Computed properties of Sr2Pt3AuSn4 (P-4m2)

Sr2Pt3AuSn4 was derived from Sr2Pt3CuSn4 (P-4m2) by replacing Cu by Au.

How was it computed?
r2SCAN: meta-GGA DFT (VASP), gave the structure
PBEsol: plane-wave DFT (VASP), relaxed for itself
PET-OMat-S: machine-learned potential, relaxed for itself
SOGGA: plane-wave DFT (VASP), relaxed for itself

Computing times, on virtual CPUs of a shared Intel Xeon server
Method | k-points | One run
r2SCAN (VASP) | 7×7×3 | not given
r2SCAN (GPAW) | 7×7×3 | 8.2 min on 8 CPUs
PBEsol (VASP) | 7×7×3 | not given
SOGGA (VASP) | 7×7×3 | not given
r2SCAN+rVV10 (VASP) | 7×7×3 | not given
PET-OMat-S | n/a | under 1 s on 1 CPU
One run is the wall time to compute the 10-atom cell from scratch, at fixed geometry with those k-points, plus any analysis of its bands, orbitals and charges, which differs between methods.

A machine-learned potential finds that this structure, once disturbed, distorts and gains at least 11 meV per atom. SOGGA is a GGA for solids, which keeps the gradient expansion to second order. The density of states is a broadened average over interpolated bands, and can be 20% or more from the value at the Fermi level itself.

What does the calculation predict?
Formation energy (eV/atom): r2SCAN gives −0.797, PBEsol gives −0.751, PET-OMat-S gives −0.730, SOGGA gives −0.746
Volume per atom (Å³): r2SCAN gives 23.61, PBEsol gives 23.10, PET-OMat-S gives 24.24, SOGGA gives 22.82
Density of states at E_F (states/eV per atom): r2SCAN gives 0.38, PBEsol gives 0.41, SOGGA gives 0.40

It has no band gap in r2SCAN. With 10×10×4 k-points in place of 7×7×3, r2SCAN gives a density of states at E_F of 0.42 states/eV per atom.

What is known of its stability?
At 0 K, PET-OMat-S finds it unstable, with imaginary vibration at the zone centre (down to 35i cm⁻¹).

Where are the atoms?
The crystal is tetragonal (P-4m2). Its primitive cell in extended XYZ format, in Å:
10
Lattice="4.6956 0 0 0 4.6956 0 0 0 10.7072" pbc="T T T"
Au 2.348 2.348 0
Sr 0 2.348 2.641
Sr 2.348 0 8.066
Sn 2.348 2.348 5.354
Sn 0 0 5.354
Sn 0 2.348 9.326
Sn 2.348 0 1.381
Pt 0 0 0
Pt 0 2.348 6.679
Pt 2.348 0 4.028